Relaxed structures: CaNiSb2

In CaNiSb2, every Ni atom was replaced by Fe, Co or Pt. Each began in the structure of CaNiSb2, and the atoms and the lattice relaxed within its symmetry.

CaNiSb2 (P4/nmm), relaxed in PBEsol (VASP):
{"group": "P4/nmm", "origin": 2, "cell": {"a": 4.314, "c": 9.643}, "sites": [["Ca", "2c", 0.25, 0.25, 0.7574], ["Ni", "2a", 0.25, 0.75, 0], ["Sb", "2b", 0.25, 0.75, 0.5], ["Sb", "2c", 0.25, 0.25, 0.1348]]}

CaCoSb2 (P4/nmm), spin-polarized, relaxed in r2SCAN (VASP) (doubtful):
{"group": "P4/nmm", "origin": 2, "cell": {"a": 4.33, "c": 9.996}, "sites": [["Ca", "2c", 0.25, 0.25, 0.7541], ["Co", "2a", 0.25, 0.75, 0], ["Sb", "2b", 0.25, 0.75, 0.5], ["Sb", "2c", 0.25, 0.25, 0.1265]]}

CaPtSb2 (P4/nmm), unstable to distortion according to a learned potential, relaxed in r2SCAN (VASP):
{"group": "P4/nmm", "origin": 2, "cell": {"a": 4.493, "c": 9.794}, "sites": [["Ca", "2c", 0.25, 0.25, 0.7511], ["Pt", "2a", 0.25, 0.75, 0], ["Sb", "2b", 0.25, 0.75, 0.5], ["Sb", "2c", 0.25, 0.25, 0.1494]]}

CaPtSb2 (P4/nmm), held on the lattice of CaNiSb2, relaxed in PBEsol (VASP):
{"group": "P4/nmm", "origin": 2, "cell": {"a": 4.314, "c": 9.641}, "sites": [["Ca", "2c", 0.25, 0.25, 0.7524], ["Pt", "2a", 0.25, 0.75, 0], ["Sb", "2b", 0.25, 0.75, 0.5], ["Sb", "2c", 0.25, 0.25, 0.1647]]}

CaPtSb2 (P4/nmm), held on the lattice of CaNiSb2, relaxed in r2SCAN (VASP):
{"group": "P4/nmm", "origin": 2, "cell": {"a": 4.345, "c": 9.95}, "sites": [["Ca", "2c", 0.25, 0.25, 0.7487], ["Pt", "2a", 0.25, 0.75, 0], ["Sb", "2b", 0.25, 0.75, 0.5], ["Sb", "2c", 0.25, 0.25, 0.1557]]}
